Computed properties of MgCu2PbSe4 (I-4)

MgCu2PbSe4 was built from MgCu2SnSe4 (I-4) by replacing Sn by Pb.

How was it computed?
r2SCAN: meta-GGA DFT (VASP), gave the structure
PBEsol: plane-wave DFT (VASP), relaxed for itself
PET-OMAD-S: machine-learned potential, relaxed for itself

Computing times, on virtual CPUs of a shared Intel Xeon server
Method | k-points | One run
r2SCAN (VASP) | 8×8×8 | not given
r2SCAN (GPAW) | 8×8×8 | 11 min on 8 CPUs
PBEsol (VASP) | 8×8×8 | not given
SCAN+rVV10 (VASP) | 8×8×8 | not given
HSE06 (VASP) | 5×5×5 | not given
PET-OMAD-S | n/a | under 1 s on 1 CPU
One run is the wall time to compute the 8-atom cell from scratch, at fixed geometry with those k-points, plus any analysis of its bands, orbitals and charges, which differs between methods.

The density of states is a broadened average over interpolated bands, and can be 20% or more from the value at the Fermi level itself.

Where are the atoms?
The crystal is tetragonal (I-4). Its primitive cell in POSCAR format:
MgCu2PbSe4
1.0
-2.9139 2.9139 5.8522
2.9139 -2.9139 5.8522
2.9139 2.9139 -5.8522
Mg Cu Se Pb
1 2 4 1
Direct
0.5 0.5 0
0 0 0
0.25 0.75 0.5
0.9055 0.381 0.0482
0.619 0.6672 0.5245
0.3328 0.8573 0.9518
0.1427 0.0945 0.4755
0.75 0.25 0.5

What is known of its stability?
At 0 K, PET-OMAD-S finds no imaginary vibration in a supercell of 64 atoms.

What does the calculation predict?
Method | Formation energy (eV/atom) | Volume per atom (Å³) | Bulk modulus (GPa) | Density of states at E_F (states/eV per atom)
r2SCAN | −0.558 | 24.84 | n/a | 0.26
PBEsol | −0.418 | 24.42 | n/a | 0.31
PET-OMAD-S | −0.413 | 24.30 | 54 | n/a

It has no band gap in r2SCAN, and the states at the Fermi level are mainly Cu d and Se p.